Relaxed structures: CdZnO2

Films of CdZnO2 with (11-20) faces were cut to different thicknesses. Each has the bulk's composition, and bare surfaces. The in-plane lattice was held at the bulk's, and all atoms relaxed.

The (11-20) surface of CdZnO2 (P3m1), 5.1 Å film, relaxed in PBEsol:
12
Lattice="5.6147 0 0 0 5.8359 0 0 0 16.3794" pbc="T T F"
O 0.893 2.797 6.388
Cd 5.496 4.622 6.565
O 3.441 4.917 6.61
Zn 2.644 3.23 6.815
Zn 2.829 0.111 8.19
Cd 0.027 1.87 8.19
O 3.43 2.013 8.19
O 0.872 5.724 8.19
Zn 2.644 3.23 9.565
Cd 5.496 4.622 9.814
O 3.441 4.917 9.77
O 0.893 2.797 9.992

The (11-20) surface of CdZnO2 (P3m1), 6.8 Å film, relaxed in PBEsol:
16
Lattice="5.6147 0 0 0 5.8359 0 0 0 18.0691" pbc="T T F"
O 0.903 2.83 6.331
Cd 5.506 4.645 6.585
O 3.442 4.876 6.663
Zn 2.628 3.199 6.919
Cd 5.602 1.904 8.065
Zn 2.805 0.088 8.158
O 3.408 1.983 8.225
O 0.852 5.763 8.185
O 3.408 4.901 9.844
O 0.852 2.845 9.884
Zn 2.805 3.006 9.911
Cd 5.602 4.822 10.004
Zn 2.628 0.281 11.15
O 3.442 1.958 11.406
Cd 5.506 1.727 11.484
O 0.903 5.748 11.738

The (11-20) surface of CdZnO2 (P3m1), 8.4 Å film, relaxed in PBEsol:
20
Lattice="5.6147 0 0 0 5.8359 0 0 0 19.7588" pbc="T T F"
O 0.912 2.823 6.316
Cd 5.51 4.64 6.527
O 3.452 4.866 6.703
Zn 2.626 3.194 6.93
Cd 5.601 1.924 8.071
O 0.85 5.783 8.11
Zn 2.803 0.066 8.221
O 3.403 1.972 8.252
O 0.826 2.867 9.879
Zn 2.786 2.975 9.879
O 3.369 4.895 9.879
Cd 5.574 4.867 9.879
Zn 2.803 0.066 11.538
O 3.403 1.972 11.507
O 0.85 5.783 11.649
Cd 5.601 1.924 11.688
Zn 2.626 3.194 12.828
O 3.452 4.866 13.056
Cd 5.51 4.64 13.232
O 0.912 2.823 13.442

The (11-20) surface of CdZnO2 (P3m1), 10.1 Å film, relaxed in PBEsol:
24
Lattice="5.6147 0 0 0 5.8359 0 0 0 21.4485" pbc="T T F"
O 0.931 2.825 6.286
Cd 5.524 4.635 6.531
O 3.468 4.852 6.747
Zn 2.628 3.183 6.96
Cd 5.585 1.915 8.014
O 0.853 5.788 8.111
Zn 2.802 0.063 8.244
O 3.403 1.965 8.281
O 0.82 2.893 9.799
Zn 2.773 2.962 9.932
O 3.364 4.884 9.915
Cd 5.569 4.886 9.889
Zn 2.773 0.044 11.516
O 3.364 1.966 11.534
Cd 5.569 1.968 11.559
O 0.82 5.811 11.65
Zn 2.802 2.981 13.204
O 3.403 4.883 13.168
O 0.853 2.87 13.337
Cd 5.585 4.833 13.435
Zn 2.628 0.265 14.489
O 3.468 1.934 14.701
Cd 5.524 1.717 14.917
O 0.931 5.743 15.162
